Relaxed structures: LiAl

Biaxial strain was applied to LiAl in the (001) plane. Positive strain is tensile. The atoms and the rest of the lattice relaxed, so that the only stress is the imposed one.

LiAl (Fd-3m), relaxed in revPBE (SIESTA):
{"group": "Fd-3m", "origin": 2, "cell": {"a": 6.399}, "sites": [["Al", "8b", 0.125, 0.125, 0.625], ["Li", "8a", 0.125, 0.125, 0.125]]}

LiAl (Fd-3m), -1.5% biaxial strain in the (001) plane, relaxed in PBEsol (VASP):
{"group": "I4_1/amd", "origin": 2, "cell": {"a": 4.402, "c": 6.418}, "sites": [["Al", "4b", 0, 0.25, 0.375], ["Li", "4a", 0, 0.25, 0.875]]}

LiAl (Fd-3m), -1.5% biaxial strain in the (001) plane, relaxed in revPBE (SIESTA):
{"group": "I4_1/amd", "origin": 2, "cell": {"a": 4.457, "c": 6.494}, "sites": [["Al", "4b", 0, 0.25, 0.375], ["Li", "4a", 0, 0.25, 0.875]]}

LiAl (Fd-3m), -0.75% biaxial strain in the (001) plane, relaxed in PBEsol (VASP):
{"group": "I4_1/amd", "origin": 2, "cell": {"a": 4.436, "c": 6.373}, "sites": [["Al", "4b", 0, 0.25, 0.375], ["Li", "4a", 0, 0.25, 0.875]]}

LiAl (Fd-3m), -0.75% biaxial strain in the (001) plane, relaxed in revPBE (SIESTA):
{"group": "I4_1/amd", "origin": 2, "cell": {"a": 4.491, "c": 6.449}, "sites": [["Al", "4b", 0, 0.25, 0.375], ["Li", "4a", 0, 0.25, 0.875]]}

LiAl (Fd-3m), +0.75% biaxial strain in the (001) plane, relaxed in PBEsol (VASP):
{"group": "I4_1/amd", "origin": 2, "cell": {"a": 4.503, "c": 6.268}, "sites": [["Al", "4b", 0, 0.25, 0.375], ["Li", "4a", 0, 0.25, 0.875]]}

LiAl (Fd-3m), +0.75% biaxial strain in the (001) plane, relaxed in revPBE (SIESTA):
{"group": "I4_1/amd", "origin": 2, "cell": {"a": 4.559, "c": 6.35}, "sites": [["Al", "4b", 0, 0.25, 0.375], ["Li", "4a", 0, 0.25, 0.875]]}

LiAl (Fd-3m), +1.5% biaxial strain in the (001) plane, relaxed in PBEsol (VASP):
{"group": "I4_1/amd", "origin": 2, "cell": {"a": 4.536, "c": 6.218}, "sites": [["Al", "4b", 0, 0.25, 0.375], ["Li", "4a", 0, 0.25, 0.875]]}

LiAl (Fd-3m), +1.5% biaxial strain in the (001) plane, relaxed in PBE (ABINIT):
{"group": "I4_1/amd", "origin": 2, "cell": {"a": 4.564, "c": 6.259}, "sites": [["Al", "4b", 0, 0.25, 0.375], ["Li", "4a", 0, 0.25, 0.875]]}

LiAl (Fd-3m), +1.5% biaxial strain in the (001) plane, relaxed in r2SCAN (GPAW):
{"group": "I4_1/amd", "origin": 2, "cell": {"a": 4.562, "c": 6.265}, "sites": [["Al", "4b", 0, 0.25, 0.375], ["Li", "4a", 0, 0.25, 0.875]]}

LiAl (Fd-3m), +1.5% biaxial strain in the (001) plane, relaxed in revPBE (SIESTA):
{"group": "I4_1/amd", "origin": 2, "cell": {"a": 4.593, "c": 6.304}, "sites": [["Al", "4b", 0, 0.25, 0.375], ["Li", "4a", 0, 0.25, 0.875]]}

LiAl (Fd-3m), +1.5% biaxial strain in the (001) plane, other dimensions held, relaxed in PBEsol (VASP):
{"group": "I4_1/amd", "origin": 2, "cell": {"a": 4.536, "c": 6.321}, "sites": [["Al", "4b", 0, 0.25, 0.375], ["Li", "4a", 0, 0.25, 0.875]]}

LiAl (Fd-3m), +1.5% biaxial strain in the (001) plane, other dimensions held, relaxed in revPBE (SIESTA):
{"group": "I4_1/amd", "origin": 2, "cell": {"a": 4.593, "c": 6.399}, "sites": [["Al", "4b", 0, 0.25, 0.375], ["Li", "4a", 0, 0.25, 0.875]]}
